Relaxed structures: Fe4CoPd2Ni

In Fe4CoPd2Ni, every Co atom was replaced by Mn, Cu or Rh. Each began in the structure of Fe4CoPd2Ni, and the atoms and the lattice relaxed within its symmetry.

Fe4CoPd2Ni (P4/mmm), spin-polarized, relaxed in AM05 (Quantum ESPRESSO):
{"group": "P4/mmm", "cell": {"a": 5.125, "c": 3.635}, "sites": [["Co", "1d", 0.5, 0.5, 0.5], ["Fe", "4j", 0.2522, 0.2522, 0], ["Ni", "1b", 0, 0, 0.5], ["Pd", "2e", 0, 0.5, 0.5]]}

Fe4MnPd2Ni (P4/mmm), spin-polarized, relaxed in PBEsol (VASP):
{"group": "P4/mmm", "cell": {"a": 5.12, "c": 3.791}, "sites": [["Fe", "4j", 0.2445, 0.2445, 0], ["Mn", "1d", 0.5, 0.5, 0.5], ["Ni", "1b", 0, 0, 0.5], ["Pd", "2e", 0, 0.5, 0.5]]}

Fe4RhPd2Ni (P4/mmm), spin-polarized, relaxed in AM05 (Quantum ESPRESSO):
{"group": "P4/mmm", "cell": {"a": 5.237, "c": 3.627}, "sites": [["Fe", "4j", 0.245, 0.245, 0], ["Ni", "1b", 0, 0, 0.5], ["Pd", "2e", 0, 0.5, 0.5], ["Rh", "1d", 0.5, 0.5, 0.5]]}
